Relaxed structures: VBr2

One point defect at a time was put into VBr2: Br vacancy; Br interstitial; He interstitial. The perfect cell has 27 atoms. Its lattice was held, and the atoms relaxed.

VBr2 (P-3m1), spin-polarized, not the ground state, relaxed in r2SCAN+D3(BJ):
{"group": "P-3m1", "cell": {"a": 3.799, "c": 6.135}, "sites": [["Br", "2d", "1/3", "2/3", 0.7615], ["V", "1a", 0, 0, 0]]}

VBr2 (P-3m1), spin-polarized, not the ground state, relaxed in rVV10:
{"group": "P-3m1", "cell": {"a": 3.848, "c": 6.027}, "sites": [["Br", "2d", "1/3", "2/3", 0.7569], ["V", "1a", 0, 0, 0]]}

VBr2 (P-3m1), spin-polarized, not the ground state, relaxed in r2SCAN+rVV10:
{"group": "P-3m1", "cell": {"a": 3.798, "c": 6.128}, "sites": [["Br", "2d", "1/3", "2/3", 0.761], ["V", "1a", 0, 0, 0]]}

A neutral Br vacancy in VBr2 (P-3m1), 27-atom cell, spin-polarized, not the ground state, relaxed in r2SCAN+D3(BJ):
{"group": "R3m", "cell": {"a": 11.398, "c": 18.406}, "sites": [["Br", "3a", 0, 0, 0.3039], ["Br", "3a", 0, 0, 0.6346], ["Br", "9b", 0.2208, 0.1104, 0.1444], ["Br", "9b", 0.2217, 0.4434, 0.1434], ["Br", "9b", 0.2221, 0.1111, 0.8074], ["Br", "18c", 0.0051, 0.3381, 0.6348], ["V", "9b", 0.1076, 0.2153, 0.8862], ["V", "9b", 0.1104, 0.5552, 0.222], ["V", "9b", 0.1109, 0.5554, 0.891]]}

A neutral Br vacancy in VBr2 (P-3m1), 27-atom cell, spin-polarized, not the ground state, relaxed in rVV10:
{"group": "R3m", "cell": {"a": 11.543, "c": 18.082}, "sites": [["Br", "3a", 0, 0, 0.3053], ["Br", "3a", 0, 0, 0.6364], ["Br", "9b", 0.2197, 0.1099, 0.1423], ["Br", "9b", 0.2213, 0.1106, 0.8067], ["Br", "9b", 0.2218, 0.4435, 0.142], ["Br", "18c", 0.0045, 0.3378, 0.6364], ["V", "9b", 0.1085, 0.2169, 0.8859], ["V", "9b", 0.1104, 0.5552, 0.2222], ["V", "9b", 0.111, 0.5555, 0.8908]]}

A neutral Br vacancy in VBr2 (P-3m1), 27-atom cell, spin-polarized, not the ground state, relaxed in r2SCAN+rVV10:
{"group": "R3m", "cell": {"a": 11.394, "c": 18.383}, "sites": [["Br", "3a", 0, 0, 0.304], ["Br", "3a", 0, 0, 0.6348], ["Br", "9b", 0.221, 0.1105, 0.1443], ["Br", "9b", 0.2217, 0.4434, 0.1432], ["Br", "9b", 0.2222, 0.1111, 0.8072], ["Br", "18c", 0.005, 0.3379, 0.6349], ["V", "9b", 0.1076, 0.2152, 0.8863], ["V", "9b", 0.1104, 0.5552, 0.2219], ["V", "9b", 0.1109, 0.5554, 0.8909]]}

A neutral Br interstitial in VBr2 (P-3m1), 27-atom cell, spin-polarized, not the ground state, relaxed in r2SCAN+D3(BJ):
28
Lattice="5.6989 -3.2902 6.1354 0 -6.5805 -6.1354 5.6989 3.2902 -6.1354" pbc="T T T"
V 5.729 -3.321 -12.144
Br 9.555 -5.483 -7.526
Br 7.475 -2.185 -7.462
Br 5.713 1.088 -7.468
Br 2.029 -5.83 -7.427
Br 5.722 -5.497 -7.42
Br 4.164 -2.132 -7.427
V 2.177 -3.451 -6.268
V 7.653 -6.612 -6.063
V 3.841 -0.01 -6.009
V 7.584 0.008 -5.977
V 3.861 -6.649 -5.908
V 5.789 -3.31 -5.908
Br 3.83 -4.405 -4.56
Br 7.763 -4.352 -4.645
Br 5.72 -1.082 -4.464
Br 7.167 -6.331 -2.338
Br 4.887 -5.015 -1.563
Br 7.627 -2.243 -1.391
Br 3.73 -2.091 -1.326
V 3.785 -6.518 0.006
V 5.637 -3.309 0.006
Br 5.81 -7.568 1.325
Br 7.56 -4.537 1.325
Br 5.751 -1.256 1.491
Br 3.795 -4.384 1.597
Br 9.521 -1.11 1.571
Br 1.897 -1.122 1.672

A neutral Br interstitial in VBr2 (P-3m1), 27-atom cell, spin-polarized, not the ground state, relaxed in rVV10:
28
Lattice="5.7717 -3.3323 6.0274 0 -6.6646 -6.0274 5.7717 3.3323 -6.0274" pbc="T T T"
V 5.8 -3.367 -11.919
Br 9.678 -5.557 -7.412
Br 7.577 -2.205 -7.367
Br 5.788 1.101 -7.359
Br 2.034 -5.919 -7.319
Br 5.793 -5.566 -7.322
Br 4.219 -2.134 -7.319
V 2.185 -3.483 -6.131
V 7.746 -6.694 -5.955
V 3.892 -0.007 -5.892
V 7.685 0.006 -5.871
V 3.902 -6.737 -5.816
V 5.862 -3.343 -5.816
Br 3.881 -4.462 -4.484
Br 7.851 -4.38 -4.549
Br 5.798 -1.096 -4.351
Br 7.308 -6.441 -2.34
Br 4.959 -5.085 -1.556
Br 7.727 -2.27 -1.384
Br 3.774 -2.127 -1.34
V 3.841 -6.605 0.008
V 5.717 -3.357 0.008
Br 5.879 -7.667 1.344
Br 7.656 -4.59 1.344
Br 5.795 -1.277 1.478
Br 3.841 -4.439 1.608
Br 9.649 -1.128 1.57
Br 1.924 -1.141 1.677

A neutral Br interstitial in VBr2 (P-3m1), 27-atom cell, spin-polarized, not the ground state, relaxed in r2SCAN+rVV10:
28
Lattice="5.697 -3.2892 6.1278 0 -6.5784 -6.1278 5.697 3.2892 -6.1278" pbc="T T T"
V 5.727 -3.32 -12.129
Br 9.552 -5.481 -7.52
Br 7.473 -2.185 -7.456
Br 5.711 1.088 -7.463
Br 2.028 -5.829 -7.421
Br 5.719 -5.495 -7.414
Br 4.163 -2.131 -7.421
V 2.177 -3.45 -6.258
V 7.651 -6.61 -6.055
V 3.839 -0.01 -6.001
V 7.582 0.008 -5.971
V 3.86 -6.646 -5.901
V 5.787 -3.309 -5.901
Br 3.828 -4.403 -4.552
Br 7.761 -4.351 -4.636
Br 5.718 -1.081 -4.456
Br 7.163 -6.328 -2.335
Br 4.885 -5.013 -1.561
Br 7.624 -2.243 -1.392
Br 3.73 -2.09 -1.328
V 3.784 -6.516 0.006
V 5.636 -3.308 0.006
Br 5.808 -7.566 1.327
Br 7.558 -4.536 1.327
Br 5.749 -1.257 1.491
Br 3.793 -4.383 1.597
Br 9.518 -1.11 1.573
Br 1.896 -1.122 1.672

A neutral He interstitial in VBr2 (P-3m1), 27-atom cell, spin-polarized, not the ground state, relaxed in r2SCAN+D3(BJ):
{"group": "R-3m", "cell": {"a": 11.398, "c": 18.406}, "sites": [["Br", "18h", 0.1091, 0.5546, 0.7554], ["Br", "18h", 0.1103, 0.5552, 0.4202], ["Br", "18h", 0.1108, 0.2217, 0.4202], ["He", "3a", 0, 0, 0], ["V", "3b", 0, 0, 0.5], ["V", "6c", 0, 0, 0.1678], ["V", "18g", 0, 0.3328, 0.5]]}

A neutral He interstitial in VBr2 (P-3m1), 27-atom cell, spin-polarized, not the ground state, relaxed in rVV10:
{"group": "R-3m", "cell": {"a": 11.543, "c": 18.082}, "sites": [["Br", "18h", 0.109, 0.5545, 0.7542], ["Br", "18h", 0.11, 0.555, 0.4185], ["Br", "18h", 0.1108, 0.2216, 0.4186], ["He", "3a", 0, 0, 0], ["V", "3b", 0, 0, 0.5], ["V", "6c", 0, 0, 0.1684], ["V", "18g", 0, 0.3328, 0.5]]}

A neutral He interstitial in VBr2 (P-3m1), 27-atom cell, spin-polarized, not the ground state, relaxed in r2SCAN+rVV10:
{"group": "R-3m", "cell": {"a": 11.394, "c": 18.383}, "sites": [["Br", "18h", 0.1091, 0.5546, 0.7552], ["Br", "18h", 0.1103, 0.5552, 0.42], ["Br", "18h", 0.1108, 0.2217, 0.42], ["He", "3a", 0, 0, 0], ["V", "3b", 0, 0, 0.5], ["V", "6c", 0, 0, 0.1679], ["V", "18g", 0, 0.3328, 0.5]]}
